Relaxed structures: CdSnO3

In CdSnO3, every Sn atom was replaced by Si, Hf or Pb. Each began in the structure of CdSnO3, and the atoms and the lattice relaxed within its symmetry.

CdSiO3 (R-3), relaxed in r2SCAN (our DFT code):
{"group": "R-3", "cell": {"a": 4.875, "c": 15.07}, "sites": [["Cd", "6c", 0, 0, 0.1342], ["O", "18f", 0.0061, 0.3966, 0.9337], ["Si", "6c", 0, 0, 0.3378]]}

CdSiO3 (R-3), relaxed in PBEsol (our DFT code):
{"group": "R-3", "cell": {"a": 4.883, "c": 15.035}, "sites": [["Cd", "6c", 0, 0, 0.1336], ["O", "18f", 0.0064, 0.61, 0.9333], ["Si", "6c", 0, 0, 0.3376]]}

CdSiO3 (R-3), relaxed in r2SCAN+rVV10 (our DFT code):
{"group": "R-3", "cell": {"a": 4.866, "c": 15.004}, "sites": [["Cd", "6c", 0, 0, 0.1345], ["O", "18f", 0.0061, 0.3966, 0.9334], ["Si", "6c", 0, 0, 0.3379]]}

CdSiO3 (R-3), relaxed in HSE06 (our DFT code):
{"group": "R-3", "cell": {"a": 4.871, "c": 15.063}, "sites": [["Cd", "6c", 0, 0, 0.133], ["O", "18f", 0.0062, 0.6095, 0.9338], ["Si", "6c", 0, 0, 0.3375]]}

CdHfO3 (R-3), relaxed in r2SCAN+rVV10 (our DFT code):
{"group": "R-3", "cell": {"a": 5.507, "c": 14.847}, "sites": [["Cd", "6c", 0, 0, 0.1357], ["Hf", "6c", 0, 0, 0.35], ["O", "18f", 0.0212, 0.6367, 0.9231]]}

CdHfO3 (R-3), relaxed in LDA (SIESTA):
{"group": "R-3", "cell": {"a": 5.456, "c": 14.623}, "sites": [["Cd", "6c", 0, 0, 0.135], ["Hf", "6c", 0, 0, 0.3509], ["O", "18f", 0.0232, 0.3863, 0.9228]]}

CdPbO3 (R-3), relaxed in LDA (SIESTA):
{"group": "R-3", "cell": {"a": 5.677, "c": 14.659}, "sites": [["Cd", "6c", 0, 0, 0.1345], ["O", "18f", 0.0129, 0.297, 0.2504], ["Pb", "6c", 0, 0, 0.3563]]}

CdPbO3 (R-3), held on the lattice of CdSnO3, relaxed in r2SCAN (our DFT code):
{"group": "R-3", "cell": {"a": 5.476, "c": 15.023}, "sites": [["Cd", "6c", 0, 0, 0.138], ["O", "18f", 0.0156, 0.3016, 0.2524], ["Pb", "6c", 0, 0, 0.353]]}

CdPbO3 (R-3), held on the lattice of CdSnO3, relaxed in PBEsol (our DFT code):
{"group": "R-3", "cell": {"a": 5.482, "c": 14.955}, "sites": [["Cd", "6c", 0, 0, 0.1371], ["O", "18f", 0.0148, 0.7145, 0.2516], ["Pb", "6c", 0, 0, 0.3535]]}

CdPbO3 (R-3), held on the lattice of CdSnO3, relaxed in r2SCAN+rVV10 (our DFT code):
{"group": "R-3", "cell": {"a": 5.466, "c": 14.92}, "sites": [["Cd", "6c", 0, 0, 0.1373], ["O", "18f", 0.0158, 0.7147, 0.252], ["Pb", "6c", 0, 0, 0.3535]]}

CdPbO3 (R-3), held on the lattice of CdSnO3, relaxed in HSE06 (our DFT code):
{"group": "R-3", "cell": {"a": 5.463, "c": 15.072}, "sites": [["Cd", "6c", 0, 0, 0.1381], ["O", "18f", 0.0169, 0.7134, 0.2534], ["Pb", "6c", 0, 0, 0.352]]}

CdPbO3 (R-3), held on the lattice of CdSnO3, relaxed in LDA (SIESTA):
{"group": "R-3", "cell": {"a": 5.482, "c": 14.647}, "sites": [["Cd", "6c", 0, 0, 0.1347], ["O", "18f", 0.0126, 0.7183, 0.2498], ["Pb", "6c", 0, 0, 0.3571]]}
